Tetragonal BaPd2Sn2 from first principles

The starting structure is a calculated one from the Open Quantum Materials Database.

How was it computed?
We optimised the atoms and lattice with plane-wave r2SCAN in our DFT code, keeping the symmetry. We then ran the hybrid HSE06 (our DFT code) and the hybrid HISS+SOC (our DFT code) on the result. For comparison we relaxed it with PBEsol (our DFT code).

Computing times, on virtual CPUs of a shared AMD EPYC server
Method | k-points | One run
r2SCAN (our DFT code) | 7×7×3 | 79 s on 1 CPU
r2SCAN (VASP) | 7×7×3 | not given
PBEsol (our DFT code) | 7×7×3 | 45 s on 1 CPU
mTASK (VASP) | 7×7×3 | not given
r2SCAN+D3(BJ)-ATM (our DFT code) | 7×7×3 | 44 s on 1 CPU
HSE06 (our DFT code) | 7×7×3 | 81 s on 8 CPUs
HISS+SOC (our DFT code) | 7×7×3 | 12 min on 16 CPUs
One run is the wall time to compute the 10-atom cell from scratch, at fixed geometry with those k-points, plus any analysis of its bands, orbitals and charges, which differs between methods.

HSE06 tends to make a metal's bands too wide and its moments too large, so a GGA is often nearer to measurement. HISS+SOC tends to make a metal's bands too wide and its moments too large, so a GGA is often nearer to measurement. HISS is a doubly range-separated hybrid on PBE, with exact exchange only at middle range. The density of states is a broadened average over interpolated bands, and can be 20% or more from the value at the Fermi level itself.

Where are the atoms?
The crystal is tetragonal, P4/nmm (No. 129, origin choice 1), with a = 4.781 Å, c = 10.717 Å. Its sites are Pd 2a (0, 0, 0), 2c (0, 1/2, 0.3724); Sn 2b (0, 0, 1/2), 2c (0, 1/2, 0.1168); Ba 2c (1/2, 0, 0.2472).

What does the calculation predict?
Property | Method and value
Formation energy (eV/atom) | r2SCAN gives −0.754, PBEsol gives −0.752
Volume per atom (Å³) | r2SCAN gives 24.50, PBEsol gives 23.74
Density of states at E_F (states/eV per atom) | r2SCAN gives 0.54, HSE06 gives 0.47, PBEsol gives 0.56, HISS+SOC gives 0.46

It has no band gap in r2SCAN. It has none in HSE06 or HISS+SOC either.

What is known of its stability?
At 0 K, PBEsol finds a vibration that is very soft or unstable.